Computed properties of Mn2Al2Ge (P-3m1)

Mn2Al2Ge was modelled from Co2Al2Si (P-3m1) by replacing Si by Ge, then replacing Co by Mn.

Our DFT code relaxed the cell in r2SCAN, with our DFT code's soft PAW datasets, plane waves to 500 eV, Gaussian smearing of 0.1 eV. A copy was also relaxed with the hybrid HSE06 (our DFT code), PBEsol (our DFT code) and the machine-learned potential MACE-MPA-0.

Computing times, on virtual CPUs of a shared Intel Xeon server
Method | k-points | One run
r2SCAN (our DFT code) | 12×12×8 | 83 s on 1 CPU
PBEsol (our DFT code) | 12×12×8 | 56 s on 1 CPU
r2SCAN+SOC (VASP) | 12×12×8 | not given
r2SCAN (our DFT code, second run) | 12×12×8 | 57 s on 1 CPU
HSE06 (our DFT code) | 10×10×7 | 46 s on 8 CPUs
RPA@PBEsol (VASP) | n/a | not given
MACE-MPA-0 | n/a | under 1 s on 1 CPU
PBEsol+DMFT (w2dynamics) | 14×14×10 | not given
One run is the wall time to compute the 5-atom cell from scratch, at fixed geometry with those k-points, plus any analysis of its bands, orbitals and charges, which differs between methods. The RPA's time for a cell covers about twenty starts of its program, on the primitive cell and several k-meshes, which count as one run. DMFT's k-points and times are for primitive cells, which can have fewer atoms, and one run covers its bands and all the iterations of its loop.

r2SCAN tends to overstate a metal's moments. The formation energy's elemental references include antiferromagnetic fcc Mn. HSE06 tends to make a metal's bands too wide and its moments too large, so a GGA is often nearer to measurement. The density of states is a broadened average over interpolated bands, and can be 20% or more from the value at the Fermi level itself. The spins were started parallel, and another order may lie lower.

The crystal is trigonal (P-3m1). Its primitive cell in extended XYZ format, in Å:
5
Lattice="0 3.5818 2.068 0 -3.5818 2.068 5.1317 0 0" pbc="T T T"
Al 3.228 -1.194 2.068
Al 1.904 1.194 2.068
Ge 0 0 0
Mn 0.655 -1.194 2.068
Mn 4.476 1.194 2.068

At 0 K, r2SCAN finds no imaginary vibration at the zone centre. The RPA's numerical error is about 5 meV per atom in a crystal with a clear gap and 15 in one without (40 in a magnetic metal), or at times three times that, so it doesn't resolve smaller differences. Its formation energies count from magnetic elements whose own energies can be 0.1 to 0.2 eV per atom off. In RPA@PBEsol (VASP), at the r2SCAN geometry and so with some strain energy, this crystal's formation energy from the elements is −0.158 eV/atom.

Property | r2SCAN | HSE06 | PBEsol | MACE-MPA-0
Formation energy (eV/atom) | −0.132 | n/a | −0.157 | −0.159
Spin moment per atom (μB) | 1.03 | 1.46 | 0.69 | n/a
Volume per atom (Å³) | 15.20 | n/a | 14.39 | 15.21
Bulk modulus (GPa) | n/a | n/a | 128 | 101
Density of states at E_F (states/eV per atom) | 0.54 | 0.36 | 0.63 | n/a
Shear modulus (GPa) | n/a | n/a | 66 | 54
Debye temperature from elasticity (K) | n/a | n/a | 475 | 434
Highest phonon at Γ (cm⁻¹) | 362 | n/a | 388 | 317

It has no band gap in r2SCAN, and the states at the Fermi level are mainly Mn d. It has none in HSE06 either. Dynamical mean-field theory (PBEsol+DMFT in w2dynamics; U = 6 eV and J = 0.76 eV on Mn d) describes the paramagnet at 600 K. Such results depend on U and J. The paramagnet is a metal whose quasiparticles are damped, so its mass enhancement is rough. It has a mass enhancement of 4.0 and unscreened d moments of up to 1.9 μB.